Relaxed structures: VNi2Ag

In VNi2Ag, every V atom was replaced by Cr, Nb or Ta. Each began in the structure of VNi2Ag, and the atoms and the lattice relaxed within its symmetry.

VNi2Ag (P4/mmm), relaxed in vdW-DF2 (VASP):
{"group": "P4/mmm", "cell": {"a": 2.755, "c": 7.547}, "sites": [["Ag", "1b", 0, 0, 0.5], ["Ni", "2h", 0.5, 0.5, 0.219], ["V", "1a", 0, 0, 0]]}

VNi2Ag (P4/mmm), relaxed in HSE06 (our DFT code):
{"group": "P4/mmm", "cell": {"a": 2.626, "c": 7.4}, "sites": [["Ag", "1b", 0, 0, 0.5], ["Ni", "2h", 0.5, 0.5, 0.2248], ["V", "1a", 0, 0, 0]]}

CrNi2Ag (P4/mmm), relaxed in PBEsol (our DFT code):
{"group": "P4/mmm", "cell": {"a": 2.58, "c": 7.266}, "sites": [["Ag", "1b", 0, 0, 0.5], ["Cr", "1a", 0, 0, 0], ["Ni", "2h", 0.5, 0.5, 0.2231]]}

CrNi2Ag (P4/mmm), relaxed in r2SCAN+rVV10 (our DFT code):
{"group": "P4/mmm", "cell": {"a": 2.581, "c": 7.288}, "sites": [["Ag", "1b", 0, 0, 0.5], ["Cr", "1a", 0, 0, 0], ["Ni", "2h", 0.5, 0.5, 0.2226]]}

CrNi2Ag (P4/mmm), relaxed in HSE06 (our DFT code):
{"group": "P4/mmm", "cell": {"a": 2.579, "c": 7.386}, "sites": [["Ag", "1b", 0, 0, 0.5], ["Cr", "1a", 0, 0, 0], ["Ni", "2h", 0.5, 0.5, 0.2198]]}

NbNi2Ag (P4/mmm), unstable to distortion according to a learned potential, relaxed in PBEsol (our DFT code):
{"group": "P4/mmm", "cell": {"a": 2.763, "c": 7.171}, "sites": [["Ag", "1b", 0, 0, 0.5], ["Nb", "1a", 0, 0, 0], ["Ni", "2h", 0.5, 0.5, 0.2455]]}

NbNi2Ag (P4/mmm), unstable to distortion according to a learned potential, relaxed in r2SCAN+rVV10 (our DFT code):
{"group": "P4/mmm", "cell": {"a": 2.778, "c": 7.159}, "sites": [["Ag", "1b", 0, 0, 0.5], ["Nb", "1a", 0, 0, 0], ["Ni", "2h", 0.5, 0.5, 0.2455]]}

NbNi2Ag (P4/mmm), unstable to distortion according to a learned potential, relaxed in HSE06 (our DFT code):
{"group": "P4/mmm", "cell": {"a": 2.763, "c": 7.34}, "sites": [["Ag", "1b", 0, 0, 0.5], ["Nb", "1a", 0, 0, 0], ["Ni", "2h", 0.5, 0.5, 0.2413]]}

TaNi2Ag (P4/mmm), relaxed in PBEsol (our DFT code):
{"group": "P4/mmm", "cell": {"a": 3.077, "c": 5.858}, "sites": [["Ag", "1b", 0, 0, 0.5], ["Ni", "2h", 0.5, 0.5, 0.232], ["Ta", "1a", 0, 0, 0]]}

TaNi2Ag (P4/mmm), relaxed in vdW-DF2 (VASP):
{"group": "P4/mmm", "cell": {"a": 3.17, "c": 6.335}, "sites": [["Ag", "1b", 0, 0, 0.5], ["Ni", "2h", 0.5, 0.5, 0.2173], ["Ta", "1a", 0, 0, 0]]}

TaNi2Ag (P4/mmm), relaxed in r2SCAN+rVV10 (our DFT code):
{"group": "P4/mmm", "cell": {"a": 3.066, "c": 5.938}, "sites": [["Ag", "1b", 0, 0, 0.5], ["Ni", "2h", 0.5, 0.5, 0.2304], ["Ta", "1a", 0, 0, 0]]}

TaNi2Ag (P4/mmm), relaxed in HSE06 (our DFT code):
{"group": "P4/mmm", "cell": {"a": 3.074, "c": 6.088}, "sites": [["Ag", "1b", 0, 0, 0.5], ["Ni", "2h", 0.5, 0.5, 0.2187], ["Ta", "1a", 0, 0, 0]]}

TaNi2Ag (P4/mmm), held on the lattice of VNi2Ag, relaxed in r2SCAN (our DFT code):
{"group": "P4/mmm", "cell": {"a": 2.656, "c": 7.23}, "sites": [["Ag", "1b", 0, 0, 0.5], ["Ni", "2h", 0.5, 0.5, 0.2467], ["Ta", "1a", 0, 0, 0]]}

TaNi2Ag (P4/mmm), held on the lattice of VNi2Ag, relaxed in PBEsol (our DFT code):
{"group": "P4/mmm", "cell": {"a": 2.638, "c": 7.196}, "sites": [["Ag", "1b", 0, 0, 0.5], ["Ni", "2h", 0.5, 0.5, 0.2476], ["Ta", "1a", 0, 0, 0]]}

TaNi2Ag (P4/mmm), held on the lattice of VNi2Ag, relaxed in r2SCAN+rVV10 (our DFT code):
{"group": "P4/mmm", "cell": {"a": 2.646, "c": 7.197}, "sites": [["Ag", "1b", 0, 0, 0.5], ["Ni", "2h", 0.5, 0.5, 0.2472], ["Ta", "1a", 0, 0, 0]]}

TaNi2Ag (P4/mmm), held on the lattice of VNi2Ag, relaxed in HSE06 (our DFT code):
{"group": "P4/mmm", "cell": {"a": 2.626, "c": 7.399}, "sites": [["Ag", "1b", 0, 0, 0.5], ["Ni", "2h", 0.5, 0.5, 0.2443], ["Ta", "1a", 0, 0, 0]]}
